Relaxed structures: NbMoCo6

In NbMoCo6, every Co atom was replaced by Al or Ni. Each began in the structure of NbMoCo6, and the atoms and the lattice relaxed within its symmetry.

NbMoCo6 (P-6m2), spin-polarized, relaxed in LDA (VASP) (doubtful):
{"group": "P-6m2", "cell": {"a": 5.028, "c": 4.023}, "sites": [["Co", "3j", 0.1759, 0.3517, 0], ["Co", "3k", 0.011, 0.5055, 0.5], ["Mo", "1e", "2/3", "1/3", 0], ["Nb", "1b", 0, 0, 0.5]]}

NbMoAl6 (P-6m2), unstable to distortion according to a learned potential, relaxed in PBE (GPAW):
{"group": "P-6m2", "cell": {"a": 5.59, "c": 4.634}, "sites": [["Al", "3j", 0.1687, 0.3374, 0], ["Al", "3k", 0.0005, 0.5003, 0.5], ["Mo", "1e", "2/3", "1/3", 0], ["Nb", "1b", 0, 0, 0.5]]}

NbMoAl6 (P-6m2), unstable to distortion according to a learned potential, relaxed in LDA (VASP):
{"group": "P-6m2", "cell": {"a": 5.513, "c": 4.563}, "sites": [["Al", "3j", 0.1684, 0.3368, 0], ["Al", "3k", 0.5001, 0.0001, 0.5], ["Mo", "1e", "2/3", "1/3", 0], ["Nb", "1b", 0, 0, 0.5]]}

NbMoNi6 (P-6m2), relaxed in LDA (VASP):
{"group": "P-6m2", "cell": {"a": 4.996, "c": 4.213}, "sites": [["Mo", "1e", "2/3", "1/3", 0], ["Nb", "1b", 0, 0, 0.5], ["Ni", "3j", 0.1711, 0.3421, 0], ["Ni", "3k", 0.0001, 0.5001, 0.5]]}
